Relaxed structures: Hf3PdNiSi3

One point defect at a time was put into Hf3PdNiSi3: Si-on-Pd antisite; Pd-on-Hf antisite (next to 6 Hf, 4 Pd and 5 Si); Hf vacancy (next to 6 Hf, 4 Ni and 5 Si). The perfect cell has 48 atoms. Its lattice was held, and the atoms relaxed.

Hf3PdNiSi3 (Amm2), relaxed in r2SCAN:
{"group": "Amm2", "cell": {"a": 12.934, "b": 3.851, "c": 10.123}, "sites": [["Hf", "2a", 0, 0, 0.1343], ["Hf", "2b", 0.5, 0, 0.8638], ["Hf", "4c", 0.1313, 0, 0.4326], ["Hf", "4c", 0.3716, 0, 0.5696], ["Ni", "4c", 0.3358, 0, 0.2775], ["Pd", "4c", 0.1647, 0, 0.7218], ["Si", "2a", 0, 0, 0.8478], ["Si", "2b", 0.5, 0, 0.1655], ["Si", "4c", 0.2145, 0, 0.1007], ["Si", "4c", 0.2965, 0, 0.8921]]}

Hf3PdNiSi3 (Amm2), relaxed in PBEsol:
{"group": "Amm2", "cell": {"a": 12.878, "b": 3.839, "c": 10.055}, "sites": [["Hf", "2a", 0, 0, 0.1354], ["Hf", "2b", 0.5, 0, 0.863], ["Hf", "4c", 0.1313, 0, 0.4328], ["Hf", "4c", 0.3716, 0, 0.5692], ["Ni", "4c", 0.3367, 0, 0.2775], ["Pd", "4c", 0.1639, 0, 0.7217], ["Si", "2a", 0, 0, 0.8495], ["Si", "2b", 0.5, 0, 0.1637], ["Si", "4c", 0.2144, 0, 0.1014], ["Si", "4c", 0.2964, 0, 0.8915]]}

A neutral Si-on-Pd antisite in Hf3PdNiSi3 (Amm2), 48-atom cell, relaxed in r2SCAN:
48
Lattice="0 -5.7765 5.0616 0 -5.7765 -5.0616 12.9337 0 0" pbc="T T T"
Si 9.102 -5.776 -3.96
Si 3.811 -5.776 -3.822
Hf 6.466 -5.776 -3.665
Si 12.818 -5.776 -3.64
Ni 4.418 -7.737 -2.806
Ni 8.587 -7.716 -2.828
Ni 4.418 -3.815 -2.806
Ni 8.587 -3.837 -2.828
Si 1.777 -5.776 -2.208
Pd 10.824 -5.776 -2.249
Si 6.482 -7.72 -1.67
Si 6.482 -3.833 -1.67
Hf 0.015 -7.699 -1.38
Hf 0.015 -3.854 -1.38
Si 2.807 -7.68 -1.08
Si 2.807 -3.872 -1.08
Si 10.157 -7.695 -1.043
Si 10.157 -3.858 -1.043
Hf 4.81 -9.631 -0.66
Hf 8.138 -9.63 -0.708
Hf 4.812 -5.776 -0.71
Hf 8.125 -5.776 -0.715
Hf 4.81 -1.921 -0.66
Hf 8.138 -1.923 -0.708
Hf 1.748 -5.776 0.582
Hf 11.212 -9.582 0.666
Hf 11.219 -5.776 0.679
Hf 11.212 -1.97 0.666
Hf 1.73 -9.677 0.753
Hf 1.73 -1.875 0.753
Si 3.829 -7.693 1.101
Si 9.103 -7.693 1.077
Si 3.829 -3.86 1.101
Si 9.103 -3.859 1.077
Hf 6.47 -7.667 1.367
Hf 6.47 -3.886 1.367
Si 0.017 -7.686 1.525
Si 0.017 -3.867 1.525
Ni 4.345 -5.776 2.272
Ni 8.598 -5.776 2.254
Pd 2.134 -7.693 2.835
Pd 10.809 -7.691 2.814
Pd 2.134 -3.86 2.835
Pd 10.809 -3.862 2.814
Si 6.466 -5.776 3.416
Hf 0.016 -5.776 3.715
Si 10.166 -5.776 4.044
Si 2.804 -5.776 4.083

A neutral Si-on-Pd antisite in Hf3PdNiSi3 (Amm2), 48-atom cell, relaxed in PBEsol:
48
Lattice="0 -5.7583 5.0277 0 -5.7583 -5.0277 12.8783 0 0" pbc="T T T"
Si 9.064 -5.758 -3.927
Si 3.793 -5.758 -3.787
Hf 6.439 -5.758 -3.636
Si 12.763 -5.758 -3.638
Ni 4.406 -7.714 -2.788
Ni 8.54 -7.692 -2.81
Ni 4.406 -3.803 -2.788
Ni 8.54 -3.825 -2.81
Si 1.762 -5.758 -2.191
Pd 10.79 -5.758 -2.233
Si 6.455 -7.696 -1.644
Si 6.455 -3.821 -1.644
Hf 0.012 -7.681 -1.378
Hf 0.012 -3.836 -1.378
Si 2.796 -7.658 -1.076
Si 2.796 -3.859 -1.076
Si 10.114 -7.671 -1.043
Si 10.114 -3.845 -1.043
Hf 4.789 -9.601 -0.652
Hf 8.105 -9.599 -0.7
Hf 4.794 -5.758 -0.7
Hf 8.091 -5.758 -0.708
Hf 4.789 -1.916 -0.652
Hf 8.105 -1.917 -0.7
Hf 1.74 -5.758 0.581
Hf 1.723 -9.644 0.743
Hf 11.164 -9.551 0.66
Hf 11.173 -5.758 0.671
Hf 11.164 -1.966 0.66
Hf 1.723 -1.873 0.743
Si 3.812 -7.668 1.099
Si 9.064 -7.668 1.075
Si 3.812 -3.849 1.099
Si 9.064 -3.849 1.075
Hf 6.443 -7.641 1.364
Hf 6.443 -3.875 1.364
Si 0.018 -7.662 1.499
Si 0.018 -3.854 1.499
Ni 8.551 -5.758 2.239
Ni 4.335 -5.758 2.257
Pd 2.114 -7.668 2.817
Pd 10.773 -7.666 2.795
Pd 10.773 -3.851 2.795
Pd 2.114 -3.849 2.817
Si 6.438 -5.758 3.409
Hf 0.016 -5.758 3.673
Si 10.124 -5.758 4.013
Si 2.792 -5.758 4.052

A neutral Pd-on-Hf antisite (next to 6 Hf, 4 Pd and 5 Si) in Hf3PdNiSi3 (Amm2), 48-atom cell, relaxed in r2SCAN:
{"group": "Amm2", "cell": {"a": 12.934, "b": 11.553, "c": 10.123}, "sites": [["Hf", "2b", 0.5, 0, 0.1329], ["Hf", "4c", 0.1325, 0, 0.5683], ["Hf", "4c", 0.3713, 0, 0.4303], ["Hf", "4d", 0, 0.1675, 0.3639], ["Hf", "4e", 0.5, 0.1679, 0.6353], ["Hf", "8f", 0.1326, 0.1668, 0.0682], ["Hf", "8f", 0.3707, 0.167, 0.9284], ["Ni", "4c", 0.3344, 0, 0.7216], ["Ni", "8f", 0.3368, 0.1639, 0.2202], ["Pd", "2a", 0, 0, 0.9148], ["Pd", "4c", 0.1663, 0, 0.2787], ["Pd", "8f", 0.1583, 0.1654, 0.7774], ["Si", "2a", 0, 0, 0.1631], ["Si", "2b", 0.5, 0, 0.8325], ["Si", "4c", 0.2109, 0, 0.8955], ["Si", "4c", 0.2944, 0, 0.1031], ["Si", "4d", 0, 0.1676, 0.6444], ["Si", "4e", 0.5, 0.1657, 0.3339], ["Si", "8f", 0.2145, 0.1682, 0.3978], ["Si", "8f", 0.2957, 0.1678, 0.6096]]}

A neutral Pd-on-Hf antisite (next to 6 Hf, 4 Pd and 5 Si) in Hf3PdNiSi3 (Amm2), 48-atom cell, relaxed in PBEsol:
{"group": "Amm2", "cell": {"a": 12.878, "b": 11.517, "c": 10.055}, "sites": [["Hf", "2b", 0.5, 0, 0.1336], ["Hf", "4c", 0.1328, 0, 0.5682], ["Hf", "4c", 0.3711, 0, 0.4309], ["Hf", "4d", 0, 0.1669, 0.3632], ["Hf", "4e", 0.5, 0.1681, 0.6361], ["Hf", "8f", 0.1327, 0.1668, 0.0678], ["Hf", "8f", 0.3707, 0.1671, 0.9288], ["Ni", "4c", 0.3355, 0, 0.7216], ["Ni", "8f", 0.3377, 0.1637, 0.2202], ["Pd", "2a", 0, 0, 0.9091], ["Pd", "4c", 0.1653, 0, 0.2787], ["Pd", "8f", 0.1568, 0.1652, 0.778], ["Si", "2a", 0, 0, 0.16], ["Si", "2b", 0.5, 0, 0.8342], ["Si", "4c", 0.2108, 0, 0.8948], ["Si", "4c", 0.2944, 0, 0.1036], ["Si", "4d", 0, 0.1676, 0.6431], ["Si", "4e", 0.5, 0.1656, 0.336], ["Si", "8f", 0.2145, 0.1683, 0.3971], ["Si", "8f", 0.2954, 0.1679, 0.6109]]}

A neutral Hf vacancy (next to 6 Hf, 4 Ni and 5 Si) in Hf3PdNiSi3 (Amm2), 48-atom cell, relaxed in r2SCAN:
{"group": "Amm2", "cell": {"a": 12.934, "b": 11.553, "c": 10.123}, "sites": [["Hf", "2a", 0, 0, 0.8682], ["Hf", "4c", 0.1309, 0, 0.5662], ["Hf", "4c", 0.3719, 0, 0.4244], ["Hf", "4d", 0, 0.1669, 0.3655], ["Hf", "4e", 0.5, 0.1632, 0.6334], ["Hf", "8f", 0.1324, 0.1672, 0.0702], ["Hf", "8f", 0.3726, 0.1677, 0.9298], ["Ni", "4c", 0.334, 0, 0.7226], ["Ni", "8f", 0.3353, 0.1708, 0.2225], ["Pd", "4c", 0.1674, 0, 0.2765], ["Pd", "8f", 0.1669, 0.1627, 0.7798], ["Si", "2a", 0, 0, 0.1536], ["Si", "2b", 0.5, 0, 0.826], ["Si", "4c", 0.2182, 0, 0.9092], ["Si", "4c", 0.3126, 0, 0.115], ["Si", "4d", 0, 0.1661, 0.6546], ["Si", "4e", 0.5, 0.1644, 0.3292], ["Si", "8f", 0.2132, 0.1678, 0.398], ["Si", "8f", 0.2967, 0.165, 0.6052]]}

A neutral Hf vacancy (next to 6 Hf, 4 Ni and 5 Si) in Hf3PdNiSi3 (Amm2), 48-atom cell, relaxed in PBEsol:
{"group": "Amm2", "cell": {"a": 12.878, "b": 11.517, "c": 10.055}, "sites": [["Hf", "2a", 0, 0, 0.8673], ["Hf", "4c", 0.1308, 0, 0.5656], ["Hf", "4c", 0.3715, 0, 0.4252], ["Hf", "4d", 0, 0.1668, 0.3643], ["Hf", "4e", 0.5, 0.1629, 0.6341], ["Hf", "8f", 0.1324, 0.1675, 0.0701], ["Hf", "8f", 0.3727, 0.1684, 0.9301], ["Ni", "4c", 0.3346, 0, 0.7231], ["Ni", "8f", 0.3358, 0.1712, 0.2223], ["Pd", "4c", 0.1669, 0, 0.2759], ["Pd", "8f", 0.1662, 0.1623, 0.7801], ["Si", "2a", 0, 0, 0.1518], ["Si", "2b", 0.5, 0, 0.8282], ["Si", "4c", 0.2186, 0, 0.9097], ["Si", "4c", 0.3147, 0, 0.1162], ["Si", "4d", 0, 0.166, 0.6532], ["Si", "4e", 0.5, 0.1638, 0.3297], ["Si", "8f", 0.213, 0.1677, 0.3972], ["Si", "8f", 0.2965, 0.1646, 0.6057]]}
